Relaxed structures: Mg2Y3Sc

A uniaxial stress strained Mg2Y3Sc along [100]. Positive strain is tensile. The atoms and the rest of the lattice relaxed, so that the only stress is the imposed one.

Mg2Y3Sc (P4/mmm), relaxed in r2SCAN (our DFT code):
{"group": "P4/mmm", "cell": {"a": 3.725, "c": 12.228}, "sites": [["Mg", "2h", 0.5, 0.5, 0.1646], ["Sc", "1d", 0.5, 0.5, 0.5], ["Y", "1a", 0, 0, 0], ["Y", "2g", 0, 0, 0.329]]}

Mg2Y3Sc (P4/mmm), relaxed in MS-PBEl (VASP):
{"group": "P4/mmm", "cell": {"a": 3.738, "c": 12.294}, "sites": [["Mg", "2h", 0.5, 0.5, 0.1631], ["Sc", "1d", 0.5, 0.5, 0.5], ["Y", "1a", 0, 0, 0], ["Y", "2g", 0, 0, 0.3269]]}

Mg2Y3Sc (P4/mmm), relaxed in HSE06 (our DFT code):
{"group": "P4/mmm", "cell": {"a": 3.765, "c": 12.05}, "sites": [["Mg", "2h", 0.5, 0.5, 0.1657], ["Sc", "1d", 0.5, 0.5, 0.5], ["Y", "1a", 0, 0, 0], ["Y", "2g", 0, 0, 0.3324]]}

Mg2Y3Sc (P4/mmm), relaxed in LDA (CP2K):
{"group": "P4/mmm", "cell": {"a": 3.557, "c": 12.409}, "sites": [["Mg", "2h", 0.5, 0.5, 0.1643], ["Sc", "1d", 0.5, 0.5, 0.5], ["Y", "1a", 0, 0, 0], ["Y", "2g", 0, 0, 0.3313]]}

Mg2Y3Sc (P4/mmm), -3% uniaxial strain along [100], relaxed in r2SCAN (our DFT code):
{"group": "Pmmm", "cell": {"a": 3.613, "b": 3.704, "c": 12.584}, "sites": [["Mg", "2t", 0.5, 0.5, 0.1637], ["Sc", "1h", 0.5, 0.5, 0.5], ["Y", "1a", 0, 0, 0], ["Y", "2q", 0, 0, 0.3288]]}

Mg2Y3Sc (P4/mmm), -3% uniaxial strain along [100], relaxed in PBEsol (our DFT code):
{"group": "Pmmm", "cell": {"a": 3.524, "b": 3.626, "c": 12.58}, "sites": [["Mg", "2t", 0.5, 0.5, 0.1635], ["Sc", "1h", 0.5, 0.5, 0.5], ["Y", "1a", 0, 0, 0], ["Y", "2q", 0, 0, 0.3292]]}

Mg2Y3Sc (P4/mmm), -3% uniaxial strain along [100], relaxed in HSE06 (our DFT code):
{"group": "Pmmm", "cell": {"a": 3.649, "b": 3.708, "c": 12.535}, "sites": [["Mg", "2t", 0.5, 0.5, 0.1648], ["Sc", "1h", 0.5, 0.5, 0.5], ["Y", "1a", 0, 0, 0], ["Y", "2q", 0, 0, 0.3317]]}

Mg2Y3Sc (P4/mmm), -1.5% uniaxial strain along [100], relaxed in r2SCAN (our DFT code):
{"group": "Pmmm", "cell": {"a": 3.669, "b": 3.716, "c": 12.4}, "sites": [["Mg", "2t", 0.5, 0.5, 0.1641], ["Sc", "1h", 0.5, 0.5, 0.5], ["Y", "1a", 0, 0, 0], ["Y", "2q", 0, 0, 0.3289]]}

Mg2Y3Sc (P4/mmm), -1.5% uniaxial strain along [100], relaxed in PBEsol (our DFT code):
{"group": "Pmmm", "cell": {"a": 3.578, "b": 3.631, "c": 12.4}, "sites": [["Mg", "2t", 0.5, 0.5, 0.1633], ["Sc", "1h", 0.5, 0.5, 0.5], ["Y", "1a", 0, 0, 0], ["Y", "2q", 0, 0, 0.3287]]}

Mg2Y3Sc (P4/mmm), -1.5% uniaxial strain along [100], relaxed in HSE06 (our DFT code):
{"group": "Pmmm", "cell": {"a": 3.705, "b": 3.735, "c": 12.298}, "sites": [["Mg", "2t", 0.5, 0.5, 0.1653], ["Sc", "1h", 0.5, 0.5, 0.5], ["Y", "1a", 0, 0, 0], ["Y", "2q", 0, 0, 0.3323]]}

Mg2Y3Sc (P4/mmm), +1.5% uniaxial strain along [100], relaxed in r2SCAN (our DFT code):
{"group": "Pmmm", "cell": {"a": 3.729, "b": 3.78, "c": 12.076}, "sites": [["Mg", "2t", 0.5, 0.5, 0.1649], ["Sc", "1h", 0.5, 0.5, 0.5], ["Y", "1a", 0, 0, 0], ["Y", "2q", 0, 0, 0.3292]]}

Mg2Y3Sc (P4/mmm), +1.5% uniaxial strain along [100], relaxed in PBEsol (our DFT code):
{"group": "Pmmm", "cell": {"a": 3.632, "b": 3.687, "c": 12.081}, "sites": [["Mg", "2t", 0.5, 0.5, 0.1634], ["Sc", "1h", 0.5, 0.5, 0.5], ["Y", "1a", 0, 0, 0], ["Y", "2q", 0, 0, 0.3281]]}

Mg2Y3Sc (P4/mmm), +1.5% uniaxial strain along [100], relaxed in HSE06 (our DFT code):
{"group": "Pmmm", "cell": {"a": 3.806, "b": 3.818, "c": 11.785}, "sites": [["Mg", "2t", 0.5, 0.5, 0.1668], ["Sc", "1h", 0.5, 0.5, 0.5], ["Y", "1a", 0, 0, 0], ["Y", "2q", 0, 0, 0.332]]}

Mg2Y3Sc (P4/mmm), +3% uniaxial strain along [100], relaxed in r2SCAN (our DFT code):
{"group": "Pmmm", "cell": {"a": 3.729, "b": 3.836, "c": 11.93}, "sites": [["Mg", "2t", 0.5, 0.5, 0.1653], ["Sc", "1h", 0.5, 0.5, 0.5], ["Y", "1a", 0, 0, 0], ["Y", "2q", 0, 0, 0.3294]]}

Mg2Y3Sc (P4/mmm), +3% uniaxial strain along [100], relaxed in PBEsol (our DFT code):
{"group": "Pmmm", "cell": {"a": 3.633, "b": 3.741, "c": 11.931}, "sites": [["Mg", "2t", 0.5, 0.5, 0.1636], ["Sc", "1h", 0.5, 0.5, 0.5], ["Y", "1a", 0, 0, 0], ["Y", "2q", 0, 0, 0.3281]]}

Mg2Y3Sc (P4/mmm), +3% uniaxial strain along [100], other dimensions held, relaxed in r2SCAN (our DFT code):
{"group": "Pmmm", "cell": {"a": 3.724, "b": 3.836, "c": 12.231}, "sites": [["Mg", "2t", 0.5, 0.5, 0.1649], ["Sc", "1h", 0.5, 0.5, 0.5], ["Y", "1a", 0, 0, 0], ["Y", "2q", 0, 0, 0.3297]]}

Mg2Y3Sc (P4/mmm), +3% uniaxial strain along [100], other dimensions held, relaxed in PBEsol (our DFT code):
{"group": "Pmmm", "cell": {"a": 3.632, "b": 3.741, "c": 12.235}, "sites": [["Mg", "2t", 0.5, 0.5, 0.1636], ["Sc", "1h", 0.5, 0.5, 0.5], ["Y", "1a", 0, 0, 0], ["Y", "2q", 0, 0, 0.329]]}

Mg2Y3Sc (P4/mmm), +3% uniaxial strain along [100], other dimensions held, relaxed in HSE06 (our DFT code):
{"group": "Pmmm", "cell": {"a": 3.761, "b": 3.874, "c": 12.073}, "sites": [["Mg", "2t", 0.5, 0.5, 0.1667], ["Sc", "1h", 0.5, 0.5, 0.5], ["Y", "1a", 0, 0, 0], ["Y", "2q", 0, 0, 0.3332]]}
